Relaxed structures: WMoSi4

Films of WMoSi4 with (110) faces were cut to different thicknesses. Each has the bulk's composition, and bare surfaces. Indices refer to the conventional cell of the ordered crystal (Cmme). On the tetragonal axes of the simpler crystal in which Mo and W aren't told apart, (110) is of the type {112}. The in-plane lattice was held at the bulk's, and all atoms relaxed.

The (110) surface of WMoSi4 (Cmme), 3.9 Å film, relaxed in PBEsol (GPAW):
12
Lattice="9.0561 0 0 0 4.5206 0 0 0 16.2518" pbc="T T F"
Si 7.905 1.197 6.202
Si 3.288 0.966 6.576
Mo 5.625 1.681 7.124
W 1.001 1.586 7.444
Si 7.838 2.992 7.709
Si 3.43 2.812 8.095
Si 5.626 3.963 8.156
Si 1.218 3.783 8.543
W 8.055 0.669 8.808
Mo 3.431 0.573 9.128
Si 5.768 1.289 9.676
Si 1.152 1.058 10.049

The (110) surface of WMoSi4 (Cmme), 5.9 Å film, relaxed in PBEsol (GPAW):
18
Lattice="9.0561 0 0 0 4.5206 0 0 0 18.2093" pbc="T T F"
Si 3.386 0.974 6.441
Si 7.931 0.987 6.423
W 1.124 1.633 7.289
Mo 5.666 1.627 7.279
Si 3.408 2.847 7.836
Si 7.911 2.851 7.83
Si 1.147 3.934 8.391
Si 5.649 3.934 8.402
Mo 3.39 0.561 9.105
W 7.934 0.561 9.105
Si 1.147 1.708 9.818
Si 5.649 1.708 9.807
Si 3.408 2.795 10.374
Si 7.911 2.791 10.38
W 1.124 4.01 10.921
Mo 5.666 4.015 10.93
Si 3.386 0.148 11.768
Si 7.931 0.134 11.787

The (110) surface of WMoSi4 (Cmme), 7.8 Å film, relaxed in PBEsol (GPAW):
24
Lattice="9.0561 0 0 0 4.5206 0 0 0 20.1667" pbc="T T F"
Si 7.93 0.909 6.436
Si 3.389 0.896 6.454
W 1.129 1.61 7.248
Mo 5.662 1.609 7.241
Si 3.404 2.821 7.822
Si 7.917 2.832 7.807
Si 1.14 3.921 8.375
Si 5.653 3.919 8.381
Mo 3.395 0.553 9.139
W 7.926 0.557 9.133
Si 1.139 1.682 9.763
Si 5.654 1.681 9.754
Si 3.402 2.828 10.413
Si 7.917 2.828 10.403
W 1.13 3.952 11.034
Mo 5.661 3.956 11.028
Si 3.403 0.59 11.785
Si 7.916 0.588 11.791
Si 5.652 1.688 12.345
Si 1.139 1.677 12.359
Mo 3.394 2.9 12.925
W 7.927 2.899 12.919
Si 1.126 3.601 13.731
Si 5.667 3.613 13.712
